Relaxed structures: RuOsTe4

One point defect at a time was put into RuOsTe4: Ru vacancy; Te-on-Os antisite; Os interstitial. The perfect cell has 24 atoms. Its lattice was held, and the atoms relaxed.

RuOsTe4 (P2/m), relaxed in PBEsol:
{"group": "P2/m", "cell": {"a": 5.265, "b": 4.039, "c": 6.389, "beta": 90.0}, "sites": [["Os", "1h", 0.5, 0.5, 0.5], ["Ru", "1a", 0, 0, 0], ["Te", "2m", 0.2226, 0, 0.3657], ["Te", "2n", 0.2769, 0.5, 0.8665]]}

A neutral Ru vacancy in RuOsTe4 (P2/m), 24-atom cell, relaxed in r2SCAN:
{"group": "C2/m", "cell": {"a": 10.655, "b": 16.224, "c": 8.355, "beta": 129.59}, "sites": [["Os", "4h", 0, 0.1239, 0.5], ["Os", "4h", 0, 0.3729, 0.5], ["Ru", "2b", 0, 0.5, 0], ["Ru", "4g", 0, 0.2463, 0], ["Te", "4i", 0.0708, 0, 0.3617], ["Te", "4i", 0.0761, 0.5, 0.37], ["Te", "8j", 0.074, 0.2485, 0.3671], ["Te", "8j", 0.205, 0.374, 0.1316], ["Te", "8j", 0.2119, 0.126, 0.1349]]}

A neutral Ru vacancy in RuOsTe4 (P2/m), 24-atom cell, relaxed in PBEsol:
{"group": "C2/m", "cell": {"a": 10.53, "b": 16.156, "c": 8.279, "beta": 129.49}, "sites": [["Os", "4h", 0, 0.1239, 0.5], ["Os", "4h", 0, 0.3732, 0.5], ["Ru", "2b", 0, 0.5, 0], ["Ru", "4g", 0, 0.2462, 0], ["Te", "4i", 0.0681, 0, 0.3573], ["Te", "4i", 0.0748, 0.5, 0.3687], ["Te", "8j", 0.0722, 0.2486, 0.3654], ["Te", "8j", 0.204, 0.3739, 0.1321], ["Te", "8j", 0.2097, 0.1247, 0.135]]}

A neutral Te-on-Os antisite in RuOsTe4 (P2/m), 24-atom cell, spin-polarized, relaxed in r2SCAN:
{"group": "C2/m", "cell": {"a": 10.655, "b": 16.224, "c": 8.355, "beta": 129.59}, "sites": [["Os", "2d", 0, 0.5, 0.5], ["Os", "4h", 0, 0.2534, 0.5], ["Ru", "4g", 0, 0.1284, 0], ["Ru", "4g", 0, 0.3735, 0], ["Te", "2c", 0, 0, 0.5], ["Te", "4i", 0.1863, 0.5, 0.1011], ["Te", "4i", 0.2015, 0, 0.1399], ["Te", "8j", 0.0692, 0.3757, 0.3637], ["Te", "8j", 0.0776, 0.1393, 0.3568], ["Te", "8j", 0.2068, 0.2504, 0.1334]]}

A neutral Te-on-Os antisite in RuOsTe4 (P2/m), 24-atom cell, spin-polarized, relaxed in PBEsol:
{"group": "C2/m", "cell": {"a": 10.53, "b": 16.156, "c": 8.279, "beta": 129.49}, "sites": [["Os", "2d", 0, 0.5, 0.5], ["Os", "4h", 0, 0.2535, 0.5], ["Ru", "4g", 0, 0.1279, 0], ["Ru", "4g", 0, 0.3733, 0], ["Te", "2c", 0, 0, 0.5], ["Te", "4i", 0.1863, 0.5, 0.1008], ["Te", "4i", 0.2005, 0, 0.1411], ["Te", "8j", 0.0681, 0.3759, 0.3623], ["Te", "8j", 0.0767, 0.1393, 0.3564], ["Te", "8j", 0.206, 0.2503, 0.1337]]}

A neutral Os interstitial in RuOsTe4 (P2/m), 24-atom cell, relaxed in r2SCAN:
25
Lattice="-5.3259 0 6.4375 5.3291 0 6.4402 -5.3275 8.1122 -0.0013" pbc="T T T"
Te -4.075 6.079 0.973
Te -1.332 0 2.379
Te -1.295 4.082 2.352
Os -2.746 2.053 3.191
Os -2.794 6.061 3.254
Te 1.119 0 4.069
Te -4.24 4.031 4.094
Te -1.446 2.02 5.461
Te -6.773 6.092 5.459
Te -1.594 6.065 5.581
Ru -2.78 0 6.42
Ru 0.016 0 6.373
Ru -5.432 4.059 6.441
Ru -0.104 4.053 6.442
Os 5.112 0 6.506
Te 1.387 2.043 7.305
Te -3.941 6.069 7.304
Te -4.073 2.033 7.411
Te -1.371 0 8.723
Te -1.294 4.03 8.791
Os -2.744 6.059 9.63
Os -2.792 2.051 9.693
Te -4.239 4.082 10.533
Te 1.116 0 10.554
Te -1.592 2.047 12.02

A neutral Os interstitial in RuOsTe4 (P2/m), 24-atom cell, relaxed in PBEsol:
25
Lattice="-5.2646 0 6.3889 5.2651 0 6.3893 -5.2649 8.078 -0.0002" pbc="T T T"
Te -4.034 6.048 0.965
Te -1.285 4.062 2.327
Te -1.324 0 2.361
Os -2.721 2.045 3.169
Os -2.755 6.035 3.226
Te 1.115 0 4.039
Te -4.188 4.018 4.068
Te -1.425 2.012 5.42
Te -6.69 6.066 5.42
Te -1.568 6.034 5.534
Ru 0.019 0 6.331
Ru -2.748 0 6.376
Os 5.043 0 6.447
Ru -5.371 4.044 6.391
Ru -0.106 4.034 6.391
Te 1.357 2.036 7.25
Te -3.908 6.042 7.25
Te -4.034 2.03 7.354
Te -1.344 0 8.66
Te -1.285 4.016 8.716
Os -2.755 2.043 9.615
Os -2.72 6.033 9.558
Te 1.102 0 10.475
Te -4.188 4.06 10.457
Te -1.568 2.044 11.923
